Crystal record: ScZn2 (I41/amd)

The starting structure is that of ScSn2 (I4_1/amd), with Sn replaced by Zn.

The geometry is from PBE (VASP, 450 eV cutoff) under symmetry constraints. Values from the machine-learned potential PET-OMat-S follow a separate relaxation.

Computing times, on virtual CPUs of a shared server
Method | k-points | One run
PBE (VASP) | 7×7×7 | 4.5 min on 2 CPUs
PET-OMat-S | n/a | under 1 s on 1 CPU
One run is the wall time to compute the 12-atom cell from scratch, at fixed geometry with those k-points, plus any analysis of its bands, orbitals and charges, which differs between methods.

The density of states is a broadened average over interpolated bands, and can be 20% or more from the value at the Fermi level itself.

Method | Formation energy (eV/atom) | Volume per atom (Å³) | Bulk modulus (GPa) | Density of states within 0.4 eV of E_F (states/eV per atom)
PBE | −0.239 | 17.34 | n/a | 0.65
PET-OMat-S | −0.251 | 17.29 | 71 | n/a

It has no band gap in PBE, and the states at the Fermi level are mainly Sc d.

At 0 K, PET-OMat-S finds no imaginary vibration in a supercell of 48 atoms.

The crystal is tetragonal (I41/amd). Its primitive cell in POSCAR format:
ScZn2
1.0
0 -4.244 0
-4.244 0 0
2.122 -2.122 -11.5541
Sc Zn
4 8
Direct
0.077 0.423 0.8461
0.327 0.673 0.3461
0.673 0.327 0.6539
0.423 0.077 0.1539
0.9221 0.5779 0.1557
0.1721 0.8279 0.6557
0.8279 0.1721 0.3443
0.5779 0.9221 0.8443
0.25 0.25 0.5
0.5 0.5 0
0 0 0
0.75 0.75 0.5